Monoclinic NaAgO2 from first principles

NaAgO2 was modelled from RbAgO2 (C2/c) by replacing Rb by Na.

Method
We optimised the atoms and lattice with plane-wave r2SCAN in our DFT code, keeping the symmetry. We then ran the hybrid HSE06 (VASP) on the result. For comparison we relaxed it with PBEsol (our DFT code).

Computing times, on virtual CPUs of a shared AMD EPYC server
Method | k-points | One run
r2SCAN (our DFT code) | 5×5×5 | 34 s on 1 CPU
PBEsol (our DFT code) | 5×5×5 | 25 s on 1 CPU
r2SCAN+D3(BJ) (our DFT code) | 5×5×5 | 20 s on 1 CPU
r2SCANh (VASP) | 3×3×3 | not given
HSE06 (VASP) | 3×3×3 | not given
One run is the wall time to compute the 8-atom cell from scratch, at fixed geometry with those k-points, plus any analysis of its bands, orbitals and charges, which differs between methods.

The cell's proportions changed by 25% as it relaxed. A machine-learned potential finds that this structure, once disturbed, distorts and gains at least 17 meV per atom.

Structure
The crystal is monoclinic (C2/c). Its primitive cell in POSCAR format:
NaAgO2
1.0
3.1088 -3.5411 -0.1127
3.1088 3.5411 -0.1127
-1.8176 0 5.45
O Na Ag
4 2 2
Direct
0.1545 0.2945 0.8348
0.8455 0.7055 0.1652
0.7055 0.8455 0.6652
0.2945 0.1545 0.3348
0.6193 0.3807 0.75
0.3807 0.6193 0.25
0 0 0.5
0 0 0

Na has 6 O at 2.36 to 2.56 Å; Ag has 4 O at 2.00 to 2.01 Å.

Properties
Property | Method and value
Band gap (eV) | r2SCAN gives 1.44, HSE06 gives 2.73, PBEsol gives 1.18
Formation energy (eV/atom) | r2SCAN gives −0.728, PBEsol gives −0.673
Volume per atom (Å³) | r2SCAN gives 14.82, PBEsol gives 15.06
Mean static permittivity | r2SCAN gives 7.5, PBEsol gives 7.7
Harmonic-mean hole mass (m_e) | r2SCAN gives 2.55, PBEsol gives 2.47
Long-wavelength refractive index | r2SCAN gives 2.16, PBEsol gives 2.18

In r2SCAN the gap is indirect; the valence edge is mainly O p and Ag d; the conduction edge is mainly O p and Ag d.

Stability
At 0 K, r2SCAN finds no imaginary vibration at the zone centre, though PBEsol finds almost no stiffness against one strain.